Relaxed structures: CaYPd6

One point defect at a time was put into CaYPd6: Pd vacancy (site 1 of 2); Pd vacancy (site 2 of 2); Ca-on-Pd antisite (site 2 of 2). The perfect cell has 24 atoms. Its lattice was held, and the atoms relaxed.

CaYPd6 (P-6m2), relaxed in r2SCAN+SOC:
{"group": "P-6m2", "cell": {"a": 5.853, "c": 4.664}, "sites": [["Ca", "1a", 0, 0, 0], ["Pd", "3j", 0.0097, 0.5049, 0], ["Pd", "3k", 0.1721, 0.3442, 0.5], ["Y", "1f", "2/3", "1/3", 0.5]]}

A neutral Pd vacancy (site 1 of 2) in CaYPd6 (P-6m2), 24-atom cell, relaxed in r2SCAN:
23
Lattice="2.9265 5.0689 4.6645 -5.8531 0 4.6645 2.9265 -5.0689 4.6645" pbc="T T T"
Ca 2.914 -5.062 4.665
Pd 1.406 -2.575 4.65
Ca -0.034 -0.091 4.67
Pd -2.955 0.137 4.678
Pd -1.474 2.523 4.693
Pd 1.447 2.485 4.672
Y -2.89 -1.709 6.923
Pd -1.405 -4.201 7.008
Pd 1.402 -4.206 7.012
Pd 0.016 -1.755 7.022
Y 2.934 -1.694 6.997
Pd -4.344 0.86 7.009
Pd -1.501 0.867 6.997
Pd 1.527 0.864 6.971
Pd 4.344 0.889 6.982
Pd -2.916 3.332 6.985
Pd 2.935 3.317 6.985
Y 0.035 3.357 7.07
Pd -1.429 -2.496 9.321
Pd -2.921 0.015 9.3
Ca 0.062 0.076 9.324
Pd 2.933 0.069 9.343
Pd -1.596 2.49 9.315

A neutral Pd vacancy (site 1 of 2) in CaYPd6 (P-6m2), 24-atom cell, relaxed in PBEsol:
23
Lattice="2.8973 5.0182 4.6246 -5.7945 0 4.6246 2.8973 -5.0182 4.6246" pbc="T T T"
Ca 2.885 -5.011 4.625
Pd 1.392 -2.551 4.607
Ca -0.041 -0.099 4.631
Pd -2.929 0.147 4.639
Pd 1.427 2.459 4.634
Pd -1.459 2.5 4.656
Y -2.857 -1.695 6.852
Y 2.904 -1.677 6.937
Pd -1.483 0.856 6.937
Pd 1.513 0.852 6.907
Pd 4.301 0.876 6.922
Pd -2.887 3.297 6.923
Pd 2.911 3.286 6.922
Pd -1.39 -4.164 6.951
Pd 1.392 -4.163 6.952
Pd 0.019 -1.737 6.967
Pd -4.299 0.852 6.951
Y 0.04 3.322 7.022
Pd -1.416 -2.465 9.24
Pd -2.894 0.013 9.217
Ca 0.065 0.084 9.243
Pd -1.592 2.463 9.235
Pd 2.905 0.07 9.267

A neutral Pd vacancy (site 1 of 2) in CaYPd6 (P-6m2), 24-atom cell, relaxed in r2SCAN+SOC:
23
Lattice="2.9267 5.0692 4.6638 -5.8535 0 4.6638 2.9267 -5.0692 4.6638" pbc="T T T"
Pd 1.408 -2.575 4.649
Ca 2.914 -5.062 4.664
Ca -0.034 -0.092 4.669
Pd -2.955 0.139 4.678
Pd -1.474 2.523 4.693
Pd 1.444 2.487 4.672
Y -2.89 -1.709 6.92
Pd -1.405 -4.202 7.008
Pd 1.404 -4.208 7.011
Pd 0.016 -1.755 7.022
Y 2.934 -1.694 6.996
Pd -4.344 0.859 7.008
Pd -1.499 0.865 6.996
Pd 1.528 0.863 6.969
Pd 4.346 0.888 6.981
Pd -2.916 3.332 6.984
Pd 2.936 3.318 6.984
Y 0.035 3.357 7.071
Pd -1.432 -2.494 9.32
Pd -2.922 0.015 9.299
Ca 0.062 0.076 9.322
Pd 2.934 0.068 9.342
Pd -1.598 2.49 9.314

A neutral Pd vacancy (site 2 of 2) in CaYPd6 (P-6m2), 24-atom cell, relaxed in r2SCAN:
23
Lattice="2.9265 5.0689 4.6645 -5.8531 0 4.6645 2.9265 -5.0689 4.6645" pbc="T T T"
Ca -0.052 0.033 0.175
Ca -0.055 0.029 4.49
Pd -1.417 -2.558 4.659
Pd 1.414 -2.536 4.666
Pd -2.95 0.043 4.663
Pd 2.92 0.053 4.672
Pd 1.486 2.521 4.665
Pd -1.396 -4.19 7.027
Pd 0.004 -1.765 6.967
Y -2.932 -1.687 6.997
Y 2.888 -1.714 7.006
Pd 1.456 0.823 6.954
Pd 4.376 0.791 7.033
Pd -1.424 0.883 6.961
Pd -4.187 0.956 7.004
Pd 2.932 3.148 6.99
Pd -2.911 3.396 7.04
Y 0.001 3.425 6.987
Pd -1.42 -2.563 9.334
Pd 1.394 -2.548 9.331
Ca -0.008 0.004 9.329
Pd 2.904 0.067 9.327
Pd -1.512 2.513 9.321

A neutral Pd vacancy (site 2 of 2) in CaYPd6 (P-6m2), 24-atom cell, relaxed in PBEsol:
23
Lattice="2.8973 5.0182 4.6246 -5.7945 0 4.6246 2.8973 -5.0182 4.6246" pbc="T T T"
Ca -0.058 0.038 0.188
Ca -0.062 0.031 4.437
Pd 1.397 -2.506 4.623
Pd -2.926 0.043 4.626
Pd 2.891 0.054 4.636
Pd 1.47 2.497 4.625
Y -2.903 -1.669 6.937
Pd 0.002 -1.748 6.905
Y 2.856 -1.708 6.947
Pd 1.442 0.811 6.891
Pd -4.134 0.946 6.946
Pd -1.403 0.874 6.901
Pd 2.908 3.107 6.928
Y 0.01 3.399 6.927
Pd -1.383 -4.146 6.969
Pd 4.336 0.778 6.973
Pd -2.878 3.364 6.983
Ca -0.007 0.004 9.249
Pd 2.871 0.067 9.24
Pd -1.498 2.488 9.238
Pd 1.493 2.484 9.243
Pd -1.405 -2.535 9.255
Pd 1.378 -2.52 9.259

A neutral Pd vacancy (site 2 of 2) in CaYPd6 (P-6m2), 24-atom cell, relaxed in r2SCAN+SOC:
23
Lattice="2.9267 5.0692 4.6638 -5.8535 0 4.6638 2.9267 -5.0692 4.6638" pbc="T T T"
Ca -0.052 0.034 0.178
Ca -0.055 0.029 4.486
Pd 1.414 -2.535 4.665
Pd -2.951 0.043 4.663
Pd 2.921 0.052 4.672
Pd 1.486 2.522 4.664
Pd -1.398 -4.19 7.026
Pd 0.003 -1.763 6.965
Y -2.932 -1.686 6.996
Y 2.888 -1.714 7.005
Pd 1.456 0.821 6.952
Pd 4.379 0.79 7.032
Pd -1.421 0.882 6.959
Pd -4.184 0.958 7.003
Pd 2.932 3.145 6.988
Pd -2.91 3.398 7.04
Y 0.001 3.425 6.986
Pd -1.421 -2.562 9.333
Pd 1.394 -2.548 9.331
Ca -0.008 0.004 9.328
Pd 2.903 0.067 9.325
Pd -1.511 2.514 9.32
Pd 1.508 2.511 9.322

A neutral Ca-on-Pd antisite (site 2 of 2) in CaYPd6 (P-6m2), 24-atom cell, relaxed in r2SCAN:
24
Lattice="2.9265 5.0689 4.6645 -5.8531 0 4.6645 2.9265 -5.0689 4.6645" pbc="T T T"
Pd -1.347 -2.566 4.7
Pd 1.473 -2.542 4.66
Pd -2.915 -0.004 4.669
Pd 1.472 2.53 4.665
Ca 0.078 -0.02 4.769
Y 3.064 -1.52 6.945
Ca 1.284 -4.12 6.997
Y -2.941 -1.681 6.997
Pd 0.001 -1.667 7.027
Pd -4.387 0.9 6.986
Pd -1.56 0.85 6.976
Pd 1.552 0.892 7.03
Pd 4.337 0.926 7.018
Y -0.078 3.176 7.048
Pd -2.923 3.279 6.964
Pd 2.88 3.349 7.007
Ca -2.871 5.011 9.225
Pd -1.377 -2.619 9.294
Pd 1.464 -2.539 9.311
Ca -0.02 0.012 9.329
Pd 2.931 0.002 9.347
Pd -2.936 0.095 9.298
Pd -1.55 2.496 9.36
Pd 1.445 0.833 11.631

A neutral Ca-on-Pd antisite (site 2 of 2) in CaYPd6 (P-6m2), 24-atom cell, relaxed in PBEsol:
24
Lattice="2.8973 5.0182 4.6246 -5.7945 0 4.6246 2.8973 -5.0182 4.6246" pbc="T T T"
Pd 1.454 -2.515 4.616
Pd -2.89 -0.001 4.633
Pd 1.46 2.503 4.625
Pd -1.34 -2.539 4.656
Ca 0.071 -0.019 4.721
Ca 1.288 -4.089 6.937
Y -2.911 -1.665 6.937
Y 3.02 -1.514 6.89
Pd -1.534 0.844 6.918
Pd -4.329 0.892 6.928
Pd -2.896 3.255 6.909
Pd 2.857 3.303 6.946
Pd -0.001 -1.656 6.962
Pd 1.528 0.881 6.964
Pd 4.297 0.906 6.956
Y -0.076 3.16 6.984
Pd -1.368 -2.588 9.218
Pd 1.444 -2.513 9.237
Ca -0.02 0.012 9.249
Pd -2.907 0.088 9.221
Ca -2.846 4.966 9.153
Pd 2.898 0.006 9.262
Pd -1.529 2.473 9.277
Pd 1.434 0.829 11.536

A neutral Ca-on-Pd antisite (site 2 of 2) in CaYPd6 (P-6m2), 24-atom cell, relaxed in r2SCAN+SOC:
24
Lattice="2.9267 5.0692 4.6638 -5.8535 0 4.6638 2.9267 -5.0692 4.6638" pbc="T T T"
Pd -1.346 -2.567 4.699
Pd 1.472 -2.542 4.659
Pd -2.916 -0.004 4.669
Pd 1.471 2.53 4.664
Ca 0.078 -0.02 4.768
Y 3.063 -1.52 6.944
Ca 1.284 -4.121 6.996
Y -2.941 -1.681 6.996
Pd 0.001 -1.668 7.026
Pd -4.386 0.901 6.985
Pd -1.56 0.85 6.975
Pd 1.552 0.893 7.028
Pd 4.337 0.926 7.017
Y -0.078 3.176 7.048
Pd -2.924 3.279 6.963
Pd 2.88 3.348 7.006
Ca -2.871 5.012 9.224
Pd -1.377 -2.62 9.292
Pd 1.464 -2.539 9.31
Ca -0.02 0.012 9.328
Pd 2.931 0.002 9.345
Pd -2.937 0.095 9.296
Pd -1.551 2.496 9.359
Pd 1.445 0.833 11.63
